Relaxed structures: ZrV2

Biaxial strain was applied to ZrV2 in the (001) plane. Positive strain is tensile. The atoms and the rest of the lattice relaxed, so that the only stress is the imposed one.

ZrV2 (Fd-3m), relaxed in r2SCAN (VASP):
{"group": "Fd-3m", "origin": 2, "cell": {"a": 7.337}, "sites": [["V", "16d", 0, 0, 0.5], ["Zr", "8a", 0.125, 0.125, 0.125]]}

ZrV2 (Fd-3m), relaxed in r2SCAN+rVV10 (VASP):
{"group": "Fd-3m", "origin": 2, "cell": {"a": 7.315}, "sites": [["V", "16d", 0, 0, 0.5], ["Zr", "8a", 0.125, 0.125, 0.125]]}

ZrV2 (Fd-3m), relaxed in AM05 (SIESTA):
{"group": "Fd-3m", "origin": 2, "cell": {"a": 7.274}, "sites": [["V", "16d", 0, 0, 0.5], ["Zr", "8a", 0.125, 0.125, 0.125]]}

ZrV2 (Fd-3m), -1.2% biaxial strain in the (001) plane, relaxed in r2SCAN (VASP):
{"group": "I4_1/amd", "origin": 2, "cell": {"a": 5.125, "c": 7.53}, "sites": [["V", "8c", 0, 0, 0], ["Zr", "4b", 0, 0.25, 0.375]]}

ZrV2 (Fd-3m), -1.2% biaxial strain in the (001) plane, relaxed in PBEsol (Quantum ESPRESSO):
{"group": "I4_1/amd", "origin": 2, "cell": {"a": 5.068, "c": 7.405}, "sites": [["V", "8c", 0, 0, 0], ["Zr", "4b", 0, 0.25, 0.375]]}

ZrV2 (Fd-3m), -1.2% biaxial strain in the (001) plane, relaxed in r2SCAN+rVV10 (VASP):
{"group": "I4_1/amd", "origin": 2, "cell": {"a": 5.11, "c": 7.507}, "sites": [["V", "8c", 0, 0, 0], ["Zr", "4b", 0, 0.25, 0.375]]}

ZrV2 (Fd-3m), -1.2% biaxial strain in the (001) plane, relaxed in AM05 (SIESTA):
{"group": "I4_1/amd", "origin": 2, "cell": {"a": 5.082, "c": 7.431}, "sites": [["V", "8c", 0, 0, 0], ["Zr", "4b", 0, 0.25, 0.375]]}

ZrV2 (Fd-3m), -2.4% biaxial strain in the (001) plane, relaxed in r2SCAN (VASP):
{"group": "I4_1/amd", "origin": 2, "cell": {"a": 5.063, "c": 7.691}, "sites": [["V", "8c", 0, 0, 0], ["Zr", "4b", 0, 0.25, 0.375]]}

ZrV2 (Fd-3m), -2.4% biaxial strain in the (001) plane, relaxed in PBEsol (Quantum ESPRESSO):
{"group": "I4_1/amd", "origin": 2, "cell": {"a": 5.007, "c": 7.564}, "sites": [["V", "8c", 0, 0, 0], ["Zr", "4b", 0, 0.25, 0.375]]}

ZrV2 (Fd-3m), -2.4% biaxial strain in the (001) plane, relaxed in r2SCAN+rVV10 (VASP):
{"group": "I4_1/amd", "origin": 2, "cell": {"a": 5.048, "c": 7.669}, "sites": [["V", "8c", 0, 0, 0], ["Zr", "4b", 0, 0.25, 0.375]]}

ZrV2 (Fd-3m), -2.4% biaxial strain in the (001) plane, relaxed in AM05 (SIESTA):
{"group": "I4_1/amd", "origin": 2, "cell": {"a": 5.02, "c": 7.586}, "sites": [["V", "8c", 0, 0, 0], ["Zr", "4b", 0, 0.25, 0.375]]}

ZrV2 (Fd-3m), -3.6% biaxial strain in the (001) plane, relaxed in r2SCAN (VASP):
{"group": "I4_1/amd", "origin": 2, "cell": {"a": 5.001, "c": 7.806}, "sites": [["V", "8c", 0, 0, 0], ["Zr", "4b", 0, 0.25, 0.375]]}

ZrV2 (Fd-3m), -3.6% biaxial strain in the (001) plane, relaxed in PBEsol (Quantum ESPRESSO):
{"group": "I4_1/amd", "origin": 2, "cell": {"a": 4.945, "c": 7.694}, "sites": [["V", "8c", 0, 0, 0], ["Zr", "4b", 0, 0.25, 0.375]]}

ZrV2 (Fd-3m), -3.6% biaxial strain in the (001) plane, relaxed in r2SCAN+rVV10 (VASP):
{"group": "I4_1/amd", "origin": 2, "cell": {"a": 4.986, "c": 7.786}, "sites": [["V", "8c", 0, 0, 0], ["Zr", "4b", 0, 0.25, 0.375]]}

ZrV2 (Fd-3m), -3.6% biaxial strain in the (001) plane, relaxed in AM05 (SIESTA):
{"group": "I4_1/amd", "origin": 2, "cell": {"a": 4.958, "c": 7.707}, "sites": [["V", "8c", 0, 0, 0], ["Zr", "4b", 0, 0.25, 0.375]]}

ZrV2 (Fd-3m), -3.6% biaxial strain in the (001) plane, other dimensions held, relaxed in r2SCAN (VASP):
{"group": "I4_1/amd", "origin": 2, "cell": {"a": 5.001, "c": 7.336}, "sites": [["V", "8c", 0, 0, 0], ["Zr", "4b", 0, 0.25, 0.375]]}

ZrV2 (Fd-3m), -3.6% biaxial strain in the (001) plane, other dimensions held, relaxed in PBEsol (Quantum ESPRESSO):
{"group": "I4_1/amd", "origin": 2, "cell": {"a": 4.945, "c": 7.255}, "sites": [["V", "8c", 0, 0, 0], ["Zr", "4b", 0, 0.25, 0.375]]}

ZrV2 (Fd-3m), -3.6% biaxial strain in the (001) plane, other dimensions held, relaxed in r2SCAN+rVV10 (VASP):
{"group": "I4_1/amd", "origin": 2, "cell": {"a": 4.986, "c": 7.315}, "sites": [["V", "8c", 0, 0, 0], ["Zr", "4b", 0, 0.25, 0.375]]}

ZrV2 (Fd-3m), -3.6% biaxial strain in the (001) plane, other dimensions held, relaxed in AM05 (SIESTA):
{"group": "I4_1/amd", "origin": 2, "cell": {"a": 4.958, "c": 7.274}, "sites": [["V", "8c", 0, 0, 0], ["Zr", "4b", 0, 0.25, 0.375]]}
